Relaxed structures: SrCaGaSi

One point defect at a time was put into SrCaGaSi: Si-on-Ga antisite; Sr vacancy. The perfect cell has 28 atoms. Its lattice was held, and the atoms relaxed.

SrCaGaSi (Amm2), relaxed in PBEsol:
{"group": "Amm2", "cell": {"a": 4.119, "b": 4.508, "c": 11.398}, "sites": [["Ca", "2b", 0.5, 0, 0.2795], ["Ga", "2a", 0, 0, 0.7107], ["Si", "2b", 0.5, 0, 0.5812], ["Sr", "2a", 0, 0, 0.9996]]}

A neutral Si-on-Ga antisite in SrCaGaSi (Amm2), 28-atom cell, relaxed in r2SCAN:
28
Lattice="-4.155 6.8574 5.7495 4.155 -6.8574 5.7495 4.155 9.1432 0" pbc="T T T"
Sr 0 0 0.032
Ca 2.056 -2.297 2.568
Ca 2.053 2.289 2.555
Ca 2.102 6.854 2.555
Ca 2.099 11.44 2.568
Ga 4.142 0.004 3.305
Ga 4.164 4.547 3.314
Ga -0.009 4.596 3.314
Ga 0.013 9.139 3.305
Si 0 0 3.374
Si 2.037 0.006 4.774
Si -2.087 4.576 4.811
Si 2.078 4.572 4.781
Si 6.242 4.567 4.811
Si 2.118 9.138 4.774
Sr 4.152 -2.281 5.736
Sr -0.004 2.297 5.739
Sr 4.146 2.292 5.74
Sr 4.159 6.846 5.739
Sr 0.009 6.851 5.74
Sr 0.003 11.425 5.736
Ca 2.064 0.009 8.316
Ca 2.078 4.572 8.316
Ca 2.091 9.134 8.316
Ga 0.006 2.283 9.078
Ga 4.149 6.86 9.078
Si 2.089 2.277 10.575
Si 2.066 6.866 10.575

A neutral Si-on-Ga antisite in SrCaGaSi (Amm2), 28-atom cell, relaxed in PBEsol:
28
Lattice="-4.119 6.7616 5.6988 4.119 -6.7616 5.6988 4.1191 9.0155 0" pbc="T T T"
Sr 0 0 0.039
Ca 2.038 -2.262 2.532
Ca 2.033 2.256 2.519
Ca 2.087 6.76 2.519
Ca 2.081 11.277 2.532
Si 0 0 3.343
Ga 4.107 0.006 3.274
Ga -0.009 4.534 3.282
Ga 4.128 4.482 3.282
Ga 0.012 9.009 3.274
Si 2.02 0.006 4.745
Si 2.099 9.009 4.745
Si -2.068 4.513 4.78
Si 2.06 4.508 4.753
Si 6.187 4.503 4.78
Sr 4.115 -2.249 5.691
Sr -0.004 2.265 5.693
Sr 4.109 2.259 5.697
Sr 0.01 6.757 5.697
Sr 4.123 6.751 5.693
Sr 0.004 11.264 5.691
Ca 2.046 0.008 8.226
Ca 2.06 4.508 8.228
Ca 2.073 9.008 8.226
Ga 0.006 2.251 8.994
Ga 4.113 6.765 8.994
Si 2.07 2.245 10.491
Si 2.049 6.771 10.491

A neutral Sr vacancy in SrCaGaSi (Amm2), 28-atom cell, relaxed in r2SCAN:
27
Lattice="-4.155 6.8574 5.7495 4.155 -6.8574 5.7495 4.155 9.1432 0" pbc="T T T"
Ca 2 -2.19 2.451
Ca 2.043 2.227 2.47
Ca 2.112 6.916 2.47
Ca 2.155 11.333 2.451
Ga 4.149 -0.019 3.326
Ga 0.009 4.538 3.328
Ga 4.146 4.605 3.328
Ga 0.006 9.162 3.326
Ga 0 0 3.42
Si 2.087 0.014 4.83
Si -2.053 4.492 4.769
Si 2.078 4.572 4.784
Si 6.208 4.651 4.769
Si 2.068 9.129 4.83
Sr 4.209 2.289 5.725
Sr -0.054 6.854 5.725
Sr 4.151 -2.277 5.76
Sr 0.005 2.287 5.781
Sr 4.15 6.856 5.781
Sr 0.004 11.42 5.76
Ca 2.078 4.572 8.277
Ca 2.042 0.004 8.359
Ca 2.113 9.139 8.359
Ga -0.011 2.212 9.192
Ga 4.166 6.931 9.192
Si 2.092 2.341 10.532
Si 2.063 6.802 10.532

A neutral Sr vacancy in SrCaGaSi (Amm2), 28-atom cell, relaxed in PBEsol:
27
Lattice="-4.119 6.7616 5.6988 4.119 -6.7616 5.6988 4.1191 9.0155 0" pbc="T T T"
Ca 1.992 -2.173 2.427
Ca 2.026 2.2 2.441
Ca 2.093 6.815 2.441
Ca 2.127 11.188 2.427
Ga 4.113 -0.018 3.293
Ga 0.012 4.477 3.295
Ga 4.107 4.538 3.295
Ga 0.006 9.033 3.293
Ga 0 0 3.378
Si -2.033 4.432 4.74
Si 6.152 4.583 4.74
Si 2.071 0.013 4.794
Si 2.06 4.508 4.755
Si 2.048 9.003 4.794
Sr 4.117 -2.249 5.712
Sr 0.006 2.252 5.734
Sr 4.169 2.258 5.68
Sr -0.05 6.757 5.68
Sr 4.113 6.763 5.734
Sr 0.002 11.264 5.712
Ca 2.06 4.508 8.194
Ca 2.037 0.003 8.264
Ca 2.082 9.013 8.264
Ga -0.01 2.173 9.108
Ga 4.13 6.842 9.108
Si 2.077 2.306 10.452
Si 2.043 6.71 10.452
